Relaxed structures: ScTa2Fe9

In ScTa2Fe9, one Ta atom in 6 was replaced by Nb or Pb. All runs used one cell of 36 atoms, in which the atoms and the lattice relaxed.

ScTa2Fe9 (C2/m), spin-polarized, relaxed in PBEsol:
{"group": "C2/m", "cell": {"a": 8.198, "b": 4.733, "c": 8.14, "beta": 109.62}, "sites": [["Fe", "2d", 0, 0.5, 0.5], ["Fe", "4i", 0.088, 0.5, 0.2554], ["Fe", "4i", 0.166, 0.5, 0.9979], ["Fe", "8j", 0.1663, 0.2457, 0.7446], ["Sc", "2a", 0, 0, 0], ["Ta", "4i", 0.1411, 0, 0.4231]]}

ScTa2Fe9 (started in C2/m), spin-polarized, relaxed in HSE06 (doubtful):
{"group": "R-3m", "cell": {"a": 4.948, "c": 24.236}, "sites": [["Fe", "3b", 0, 0, 0.5], ["Fe", "6c", 0, 0, 0.3324], ["Fe", "18h", 0.0017, 0.5008, 0.9153], ["Sc", "3a", 0, 0, 0], ["Ta", "6c", 0, 0, 0.1445]]}

Nb substituting for Ta in ScTa2Fe9 (C2/m), 1 in 6, spin-polarized, relaxed in PBEsol:
36
Lattice="2.3665 1.3663 7.6701 -7.0983 -4.0982 -0.0005 -0.0002 -8.1961 -0.0003" pbc="T T T"
Fe -4.732 -5.464 0.017
Fe 0 -5.464 0.018
Fe -2.366 -1.366 0.016
Fe -5.892 -10.251 1.958
Fe -2.373 -8.173 1.957
Fe -5.932 -6.164 1.958
Fe -3.528 -6.159 1.96
Fe -1.207 -6.153 1.958
Fe -4.726 -4.075 1.958
Fe 0 -4.074 1.96
Fe -3.57 -2.061 1.959
Fe -1.166 -2.067 1.957
Ta -4.732 -8.196 3.247
Ta -2.366 -4.098 3.247
Nb -0.001 0 3.228
Fe -4.727 -5.467 3.836
Fe 0 -5.458 3.836
Fe -2.371 -1.369 3.835
Ta -2.359 -6.833 4.425
Ta -4.739 -2.736 4.423
Ta 0.001 -2.724 4.425
Fe -3.57 -8.869 5.711
Fe -4.729 -6.853 5.712
Fe 0 -6.852 5.715
Fe -3.527 -4.772 5.711
Fe -1.202 -4.767 5.712
Fe 1.202 -4.766 5.711
Fe -2.368 -2.756 5.711
Fe -1.163 -0.672 5.715
Fe 1.164 -0.671 5.715
Sc -2.365 -6.83 7.669
Fe -4.731 -5.464 7.655
Fe 0.001 -5.463 7.655
Sc -4.732 -2.732 7.66
Sc 0 -2.731 7.669
Fe -2.368 -1.367 7.655

Nb substituting for Ta in ScTa2Fe9 (C2/m), 1 in 6, spin-polarized, relaxed in HSE06 (doubtful):
36
Lattice="2.4757 1.4293 8.0832 -7.4276 -4.2883 0.0002 -0.0001 -8.5765 0.0001" pbc="T T T"
Sc -4.951 -8.577 0.002
Fe -2.476 -7.144 0.023
Sc -2.476 -4.288 0.002
Fe -4.954 -2.86 0.023
Fe 0.002 -2.86 0.023
Fe -6.18 -10.718 2.049
Fe -2.483 -8.569 2.05
Fe -6.192 -6.442 2.049
Fe -1.247 -6.429 2.049
Fe -4.945 -4.281 2.049
Fe -1.235 -2.154 2.05
Fe -3.708 -6.435 2.053
Fe 0 -4.282 2.053
Fe -3.719 -2.147 2.053
Ta -4.952 -8.576 3.506
Ta -2.475 -4.289 3.506
Nb 0 0 3.502
Fe -4.949 -5.72 4.042
Fe 0 -5.714 4.042
Fe -2.479 -1.431 4.042
Ta -2.482 -7.144 4.582
Ta -4.946 -2.856 4.58
Ta 0 -2.865 4.582
Fe -3.72 -9.288 6.031
Fe -4.953 -7.154 6.032
Fe 0 -7.152 6.033
Fe -3.709 -4.998 6.031
Fe -1.245 -5 6.032
Fe 1.244 -5.001 6.031
Fe -2.476 -2.866 6.031
Fe -1.234 -0.713 6.035
Fe 1.234 -0.712 6.033
Fe -4.952 -8.578 8.059
Fe -2.477 -4.288 8.059
Fe 0 0 8.058
Sc 2.475 1.429 8.082

Pb substituting for Ta in ScTa2Fe9 (C2/m), 1 in 6, spin-polarized, relaxed in PBEsol:
36
Lattice="2.3774 1.3726 7.7303 -7.1347 -4.1192 0.0011 0.0002 -8.2388 0.0005" pbc="T T T"
Sc -4.756 -8.238 0.005
Fe -4.756 -5.492 0.001
Fe 0.001 -5.492 0.001
Sc -2.378 -4.12 0.005
Fe -2.379 -1.374 0.022
Fe -5.9 -10.265 1.967
Fe -2.435 -8.212 1.969
Fe -5.937 -6.241 1.968
Fe -3.553 -6.185 1.969
Fe -1.238 -6.141 1.967
Fe -4.704 -4.097 1.967
Fe 0.002 -4.104 1.969
Fe -3.584 -2.069 1.971
Fe -1.195 -2.122 1.968
Pb -0.001 -0.001 3.229
Ta -4.757 -8.239 3.29
Ta -2.379 -4.12 3.289
Fe -4.73 -5.508 3.881
Fe 0 -5.462 3.881
Fe -2.404 -1.388 3.882
Ta -4.757 -2.747 4.449
Ta -2.377 -6.866 4.452
Ta 0 -2.745 4.451
Fe -3.597 -8.927 5.758
Fe -4.744 -6.897 5.751
Fe 0 -6.879 5.788
Fe -3.541 -4.806 5.759
Fe -1.21 -4.779 5.751
Fe 1.203 -4.783 5.758
Fe -2.395 -2.771 5.758
Fe -1.173 -0.677 5.782
Fe 1.177 -0.68 5.787
Fe -4.752 -5.492 7.712
Fe 0.003 -5.488 7.711
Sc -4.756 -2.746 7.729
Fe -2.383 -1.376 7.712

Pb substituting for Ta in ScTa2Fe9 (C2/m), 1 in 6, spin-polarized, relaxed in HSE06 (doubtful):
36
Lattice="2.4892 1.4372 8.0858 -7.4757 -4.3161 0.0033 -0.0005 -8.6314 0.0017" pbc="T T T"
Sc -4.988 -8.629 0.012
Fe -2.483 -7.2 0.027
Sc -2.491 -4.32 0.011
Fe -4.997 -2.885 0.029
Fe -0.002 -2.866 0.025
Fe -6.199 -10.731 2.048
Fe -3.726 -6.485 2.043
Fe -1.278 -6.415 2.05
Fe -4.917 -4.319 2.046
Fe -0.003 -4.299 2.042
Fe -3.747 -2.164 2.048
Fe -2.55 -8.631 2.063
Fe -6.196 -6.531 2.051
Fe -1.275 -2.208 2.061
Ta -4.984 -8.631 3.507
Ta -2.491 -4.317 3.505
Pb -0.003 -0.002 3.51
Fe -4.958 -5.773 4.06
Fe -0.004 -5.722 4.058
Fe -2.523 -1.457 4.063
Ta -2.521 -7.172 4.578
Ta -4.964 -2.866 4.565
Ta 0.004 -2.913 4.576
Fe -3.749 -9.344 6.03
Fe -4.983 -7.199 6.039
Fe -3.73 -5.038 6.03
Fe -1.251 -5.031 6.037
Fe 1.247 -5.026 6.029
Fe -2.492 -2.89 6.028
Fe -0.012 -7.176 6.076
Fe -1.27 -0.733 6.094
Fe 1.255 -0.737 6.075
Sc -4.977 -2.874 7.958
Fe -4.99 -8.632 8.075
Fe -2.496 -4.32 8.073
Fe -0.002 -0.001 8.066
